Relaxed structures: In3GaTe2Se2

Biaxial strain was applied to In3GaTe2Se2 in the (0001) plane. Positive strain is tensile. Indices refer to the conventional cell of the ordered crystal (R3m). The atoms and the rest of the lattice relaxed, so that the only stress is the imposed one.

In3GaTe2Se2 (R3m), relaxed in rev-vdW-DF2 (VASP):
{"group": "R3m", "cell": {"a": 4.153, "c": 50.713}, "sites": [["Ga", "3a", 0, 0, 0.0559], ["In", "3a", 0, 0, 0.0036], ["In", "3a", 0, 0, 0.4999], ["In", "3a", 0, 0, 0.5549], ["Se", "3a", 0, 0, 0.3127], ["Se", "3a", 0, 0, 0.4093], ["Te", "3a", 0, 0, 0.8036], ["Te", "3a", 0, 0, 0.9178]]}

In3GaTe2Se2 (R3m), -2.4% biaxial strain in the (0001) plane, relaxed in HSE06+D3 (VASP):
{"group": "R3m", "cell": {"a": 4.013, "c": 53.059}, "sites": [["Ga", "3a", 0, 0, 0.9456], ["In", "3a", 0, 0, 0.4465], ["In", "3a", 0, 0, 0.4986], ["In", "3a", 0, 0, 0.9952], ["Se", "3a", 0, 0, 0.5925], ["Se", "3a", 0, 0, 0.6855], ["Te", "3a", 0, 0, 0.0843], ["Te", "3a", 0, 0, 0.1941]]}

In3GaTe2Se2 (R3m), -2.4% biaxial strain in the (0001) plane, relaxed in rev-vdW-DF2 (VASP):
{"group": "R3m", "cell": {"a": 4.053, "c": 51.676}, "sites": [["Ga", "3a", 0, 0, 0.9446], ["In", "3a", 0, 0, 0.4457], ["In", "3a", 0, 0, 0.4995], ["In", "3a", 0, 0, 0.9958], ["Se", "3a", 0, 0, 0.5906], ["Se", "3a", 0, 0, 0.6874], ["Te", "3a", 0, 0, 0.0823], ["Te", "3a", 0, 0, 0.1963]]}

In3GaTe2Se2 (R3m), -2.4% biaxial strain in the (0001) plane, relaxed in r2SCAN+D3(BJ) (VASP):
{"group": "R3m", "cell": {"a": 4.014, "c": 52.167}, "sites": [["Ga", "3a", 0, 0, 0.0549], ["In", "3a", 0, 0, 0.0047], ["In", "3a", 0, 0, 0.5009], ["In", "3a", 0, 0, 0.5539], ["Se", "3a", 0, 0, 0.3137], ["Se", "3a", 0, 0, 0.4083], ["Te", "3a", 0, 0, 0.8047], ["Te", "3a", 0, 0, 0.9167]]}

In3GaTe2Se2 (R3m), -1.2% biaxial strain in the (0001) plane, relaxed in HSE06+D3 (VASP):
{"group": "R3m", "cell": {"a": 4.063, "c": 52.677}, "sites": [["Ga", "3a", 0, 0, 0.9454], ["In", "3a", 0, 0, 0.4462], ["In", "3a", 0, 0, 0.4988], ["In", "3a", 0, 0, 0.9954], ["Se", "3a", 0, 0, 0.5927], ["Se", "3a", 0, 0, 0.6853], ["Te", "3a", 0, 0, 0.0844], ["Te", "3a", 0, 0, 0.194]]}

In3GaTe2Se2 (R3m), -1.2% biaxial strain in the (0001) plane, relaxed in rev-vdW-DF2 (VASP):
{"group": "R3m", "cell": {"a": 4.103, "c": 51.19}, "sites": [["Ga", "3a", 0, 0, 0.9444], ["In", "3a", 0, 0, 0.4454], ["In", "3a", 0, 0, 0.4998], ["In", "3a", 0, 0, 0.9961], ["Se", "3a", 0, 0, 0.5907], ["Se", "3a", 0, 0, 0.6874], ["Te", "3a", 0, 0, 0.0823], ["Te", "3a", 0, 0, 0.1964]]}

In3GaTe2Se2 (R3m), -1.2% biaxial strain in the (0001) plane, relaxed in r2SCAN+D3(BJ) (VASP):
{"group": "R3m", "cell": {"a": 4.063, "c": 51.755}, "sites": [["Ga", "3a", 0, 0, 0.9451], ["In", "3a", 0, 0, 0.4458], ["In", "3a", 0, 0, 0.4992], ["In", "3a", 0, 0, 0.9957], ["Se", "3a", 0, 0, 0.5919], ["Se", "3a", 0, 0, 0.6863], ["Te", "3a", 0, 0, 0.0833], ["Te", "3a", 0, 0, 0.1951]]}

In3GaTe2Se2 (R3m), +1.2% biaxial strain in the (0001) plane, relaxed in HSE06+D3 (VASP):
{"group": "R3m", "cell": {"a": 4.161, "c": 51.688}, "sites": [["Ga", "3a", 0, 0, 0.0548], ["In", "3a", 0, 0, 0.0038], ["In", "3a", 0, 0, 0.5008], ["In", "3a", 0, 0, 0.5545], ["Se", "3a", 0, 0, 0.3146], ["Se", "3a", 0, 0, 0.407], ["Te", "3a", 0, 0, 0.8062], ["Te", "3a", 0, 0, 0.9158]]}

In3GaTe2Se2 (R3m), +1.2% biaxial strain in the (0001) plane, relaxed in rev-vdW-DF2 (VASP):
{"group": "R3m", "cell": {"a": 4.203, "c": 50.233}, "sites": [["Ga", "3a", 0, 0, 0.0561], ["In", "3a", 0, 0, 0.0033], ["In", "3a", 0, 0, 0.4996], ["In", "3a", 0, 0, 0.5552], ["Se", "3a", 0, 0, 0.3127], ["Se", "3a", 0, 0, 0.4092], ["Te", "3a", 0, 0, 0.8036], ["Te", "3a", 0, 0, 0.9178]]}

In3GaTe2Se2 (R3m), +1.2% biaxial strain in the (0001) plane, relaxed in r2SCAN+D3(BJ) (VASP):
{"group": "R3m", "cell": {"a": 4.162, "c": 50.755}, "sites": [["Ga", "3a", 0, 0, 0.9445], ["In", "3a", 0, 0, 0.4452], ["In", "3a", 0, 0, 0.4998], ["In", "3a", 0, 0, 0.9963], ["Se", "3a", 0, 0, 0.5921], ["Se", "3a", 0, 0, 0.6861], ["Te", "3a", 0, 0, 0.0832], ["Te", "3a", 0, 0, 0.1952]]}

In3GaTe2Se2 (R3m), +2.4% biaxial strain in the (0001) plane, relaxed in HSE06+D3 (VASP):
{"group": "R3m", "cell": {"a": 4.211, "c": 51.231}, "sites": [["Ga", "3a", 0, 0, 0.0549], ["In", "3a", 0, 0, 0.0034], ["In", "3a", 0, 0, 0.5008], ["In", "3a", 0, 0, 0.555], ["Se", "3a", 0, 0, 0.3145], ["Se", "3a", 0, 0, 0.4067], ["Te", "3a", 0, 0, 0.8064], ["Te", "3a", 0, 0, 0.916]]}

In3GaTe2Se2 (R3m), +2.4% biaxial strain in the (0001) plane, relaxed in rev-vdW-DF2 (VASP):
{"group": "R3m", "cell": {"a": 4.253, "c": 49.736}, "sites": [["Ga", "3a", 0, 0, 0.9436], ["In", "3a", 0, 0, 0.4444], ["In", "3a", 0, 0, 0.5007], ["In", "3a", 0, 0, 0.9971], ["Se", "3a", 0, 0, 0.5908], ["Se", "3a", 0, 0, 0.6872], ["Te", "3a", 0, 0, 0.0821], ["Te", "3a", 0, 0, 0.1964]]}

In3GaTe2Se2 (R3m), +2.4% biaxial strain in the (0001) plane, relaxed in r2SCAN+D3(BJ) (VASP):
{"group": "R3m", "cell": {"a": 4.211, "c": 50.274}, "sites": [["Ga", "3a", 0, 0, 0.9443], ["In", "3a", 0, 0, 0.4448], ["In", "3a", 0, 0, 0.5], ["In", "3a", 0, 0, 0.9966], ["Se", "3a", 0, 0, 0.5922], ["Se", "3a", 0, 0, 0.6861], ["Te", "3a", 0, 0, 0.0831], ["Te", "3a", 0, 0, 0.1951]]}

In3GaTe2Se2 (R3m), +2.4% biaxial strain in the (0001) plane, other dimensions held, relaxed in HSE06+D3 (VASP):
{"group": "R3m", "cell": {"a": 4.211, "c": 52.44}, "sites": [["Ga", "3a", 0, 0, 0.0544], ["In", "3a", 0, 0, 0.004], ["In", "3a", 0, 0, 0.5012], ["In", "3a", 0, 0, 0.5543], ["Se", "3a", 0, 0, 0.3156], ["Se", "3a", 0, 0, 0.406], ["Te", "3a", 0, 0, 0.8074], ["Te", "3a", 0, 0, 0.9148]]}

In3GaTe2Se2 (R3m), +2.4% biaxial strain in the (0001) plane, other dimensions held, relaxed in rev-vdW-DF2 (VASP):
{"group": "R3m", "cell": {"a": 4.253, "c": 50.713}, "sites": [["Ga", "3a", 0, 0, 0.9441], ["In", "3a", 0, 0, 0.4449], ["In", "3a", 0, 0, 0.5002], ["In", "3a", 0, 0, 0.9967], ["Se", "3a", 0, 0, 0.5915], ["Se", "3a", 0, 0, 0.6866], ["Te", "3a", 0, 0, 0.0829], ["Te", "3a", 0, 0, 0.1955]]}

In3GaTe2Se2 (R3m), +2.4% biaxial strain in the (0001) plane, other dimensions held, relaxed in r2SCAN+D3(BJ) (VASP):
{"group": "R3m", "cell": {"a": 4.211, "c": 51.223}, "sites": [["Ga", "3a", 0, 0, 0.9447], ["In", "3a", 0, 0, 0.4453], ["In", "3a", 0, 0, 0.4996], ["In", "3a", 0, 0, 0.9962], ["Se", "3a", 0, 0, 0.5928], ["Se", "3a", 0, 0, 0.6854], ["Te", "3a", 0, 0, 0.0839], ["Te", "3a", 0, 0, 0.1943]]}
